Crystal record: V4In2BO (P-3m1)

V4In2BO was derived from Ti4In2CO (P-3m1; itself made from Ti2AlN by substitution) by replacing C by B, then replacing Ti by V.

Method
The geometry is from PBEsol (420 eV cutoff) under symmetry constraints. Values from the machine-learned potential PET-OMat-S and r2SCAN follow a separate relaxation.

Computing times, on virtual CPUs of a shared Intel Xeon (Granite Rapids) server
Method | k-points | One run
PBEsol | 14×14×3 | 73 s on 1 CPU
r2SCAN | 14×14×3 | 61 s on 1 CPU
PET-OMat-S | n/a | under 1 s on 1 CPU
One run is the wall time to compute the 8-atom cell from scratch, at fixed geometry with those k-points, plus any analysis of its bands, orbitals and charges, which differs between methods.

The density of states is a broadened average over interpolated bands, and can be 20% or more from the value at the Fermi level itself.

Structure
Trigonal, P-3m1 (No. 164), with a = 3.112 Å, c = 12.916 Å
B 1a (0, 0, 0)
O 1b (0, 0, 1/2)
V 2d (1/3, 2/3, 0.0810), 2d (1/3, 2/3, 0.4334)
In 2d (2/3, 1/3, 0.2561)

Properties
Property | PBEsol | PET-OMat-S | r2SCAN
Formation energy (eV/atom) | −0.554 | n/a | −0.577
Volume per atom (Å³) | 13.55 | 15.02 | 13.88
Bulk modulus (GPa) | n/a | 97 | n/a
Density of states at E_F (states/eV per atom) | 0.72 | n/a | 0.68

It has no band gap in PBEsol, and the states at the Fermi level are mainly V d.

Stability
At 0 K, PET-OMat-S finds it unstable, with imaginary vibration at the zone centre (down to 271i cm⁻¹).